Relaxed structures: Sr4Bi2O

Films of Sr4Bi2O with (100) faces were cut to different thicknesses. Each has the bulk's composition, and bare surfaces. Indices refer to the conventional cell of the ordered crystal (I4/mmm). The in-plane lattice was held at the bulk's, and all atoms relaxed.

The (100) surface of Sr4Bi2O (I4/mmm), 5.1 Å film, relaxed in PBE (VASP):
14
Lattice="17.6651 0 0 0 5.0561 0 0 0 15.5281" pbc="T T F"
Sr 8.833 0 6.079
Bi 6.329 2.528 6.427
Bi 11.336 2.528 6.427
Sr 0 0 6.819
O 0 2.528 6.964
Sr 2.894 2.528 7.027
Sr 14.771 2.528 7.027
Sr 5.939 0 8.501
Sr 11.726 0 8.501
O 8.833 0 8.564
Sr 8.833 2.528 8.709
Bi 2.504 0 9.101
Bi 15.161 0 9.101
Sr 0 2.528 9.449

The (100) surface of Sr4Bi2O (I4/mmm), 7.6 Å film, relaxed in PBE (VASP):
21
Lattice="17.6651 0 0 0 5.0561 0 0 0 18.0561" pbc="T T F"
Sr 0 0 6.314
Sr 8.833 0 6.335
O 0 2.528 6.565
Bi 6.389 2.528 6.569
Bi 11.277 2.528 6.569
Sr 3.125 2.528 6.807
Sr 14.54 2.528 6.807
Bi 2.412 0 9.028
Sr 6.105 0 9.028
O 8.833 0 9.028
Sr 11.561 0 9.028
Bi 15.254 0 9.028
Sr 0 2.528 9.028
Sr 8.833 2.528 9.028
Sr 3.125 2.528 11.249
Sr 14.54 2.528 11.249
O 0 2.528 11.491
Bi 6.389 2.528 11.487
Bi 11.277 2.528 11.487
Sr 0 0 11.742
Sr 8.833 0 11.721

The (100) surface of Sr4Bi2O (I4/mmm), 10.1 Å film, relaxed in PBE (VASP):
28
Lattice="17.6651 0 0 0 5.0561 0 0 0 20.5842" pbc="T T F"
Sr 8.833 0 6.242
Sr 0 0 6.491
O 0 2.528 6.612
Bi 6.371 2.528 6.55
Bi 11.295 2.528 6.55
Sr 3.121 2.528 6.916
Sr 14.544 2.528 6.916
Sr 6.005 0 8.871
O 8.833 0 8.946
Sr 11.66 0 8.871
Sr 8.833 2.528 8.863
Bi 2.435 0 9.001
Bi 15.231 0 9.001
Sr 0 2.528 9.1
Sr 8.833 0 11.484
O 0 2.528 11.638
Bi 6.398 2.528 11.584
Bi 11.267 2.528 11.584
Sr 0 0 11.721
Sr 2.828 2.528 11.713
Sr 14.838 2.528 11.713
Sr 5.711 0 13.668
Sr 11.954 0 13.668
Bi 2.462 0 14.034
O 8.833 0 13.972
Bi 15.203 0 14.034
Sr 8.833 2.528 14.093
Sr 0 2.528 14.342

The (100) surface of Sr4Bi2O (I4/mmm), 12.6 Å film, relaxed in PBE (VASP):
35
Lattice="17.6651 0 0 0 5.0561 0 0 0 23.1122" pbc="T T F"
Sr 8.833 0 6.229
Sr 0 0 6.421
Bi 6.401 2.528 6.497
Bi 11.264 2.528 6.497
O 0 2.528 6.58
Sr 3.203 2.528 6.897
Sr 14.463 2.528 6.897
Sr 6.089 0 8.949
Sr 11.576 0 8.949
Sr 8.833 2.528 8.913
Bi 2.451 0 9.018
O 8.833 0 8.956
Bi 15.215 0 9.018
Sr 0 2.528 9.027
Sr 0 0 11.556
Sr 8.833 0 11.556
O 0 2.528 11.556
Sr 3.07 2.528 11.556
Bi 6.403 2.528 11.556
Bi 11.262 2.528 11.556
Sr 14.595 2.528 11.556
Bi 2.451 0 14.094
Bi 15.215 0 14.094
Sr 0 2.528 14.085
Sr 6.089 0 14.163
O 8.833 0 14.157
Sr 11.576 0 14.163
Sr 8.833 2.528 14.199
Sr 3.203 2.528 16.216
Sr 14.463 2.528 16.216
O 0 2.528 16.532
Bi 6.401 2.528 16.615
Bi 11.264 2.528 16.615
Sr 0 0 16.692
Sr 8.833 0 16.883
